Relaxed structures: KF

Films of KF with (110) faces were cut to different thicknesses. Each has the bulk's composition, and bare surfaces. The in-plane lattice was held at the bulk's, and all atoms relaxed.

The (110) surface of KF (Fm-3m), 3.8 Å film, relaxed in PBEsol:
4
Lattice="5.3064 0 0 0 3.7522 0 0 0 14.8772" pbc="T T F"
K 2.653 1.876 6.599
F 0 1.876 6.694
F 2.653 0 8.183
K 0 0 8.278

The (110) surface of KF (Fm-3m), 9.4 Å film, relaxed in PBEsol:
10
Lattice="5.3064 0 0 0 3.7522 0 0 0 20.5088" pbc="T T F"
F 0 1.876 6.623
K 2.653 1.876 6.587
K 0 0 8.349
F 2.653 0 8.326
F 0 1.876 10.254
K 2.653 1.876 10.254
K 0 0 12.16
F 2.653 0 12.183
F 0 1.876 13.886
K 2.653 1.876 13.922

The (110) surface of KF (Fm-3m), 15.0 Å film, relaxed in PBEsol:
16
Lattice="5.3064 0 0 0 3.7522 0 0 0 26.1404" pbc="T T F"
F 0 1.876 6.633
K 2.653 1.876 6.584
F 2.653 0 8.312
K 0 0 8.354
F 0 1.876 10.287
K 2.653 1.876 10.257
K 0 0 12.137
F 2.653 0 12.112
F 0 1.876 14.029
K 2.653 1.876 14.004
K 0 0 15.883
F 2.653 0 15.853
F 0 1.876 17.829
K 2.653 1.876 17.786
F 2.653 0 19.507
K 0 0 19.556

The (110) surface of KF (Fm-3m), 20.6 Å film, relaxed in PBEsol:
22
Lattice="5.3064 0 0 0 3.7522 0 0 0 31.772" pbc="T T F"
F 0 1.876 6.634
K 2.653 1.876 6.587
F 2.653 0 8.316
K 0 0 8.354
F 0 1.876 10.285
K 2.653 1.876 10.261
K 0 0 12.135
F 2.653 0 12.122
F 0 1.876 14.015
K 2.653 1.876 14.009
K 0 0 15.886
F 2.653 0 15.886
F 0 1.876 17.757
K 2.653 1.876 17.763
K 0 0 19.637
F 2.653 0 19.65
F 0 1.876 21.487
K 2.653 1.876 21.511
K 0 0 23.418
F 2.653 0 23.456
F 0 1.876 25.138
K 2.653 1.876 25.185
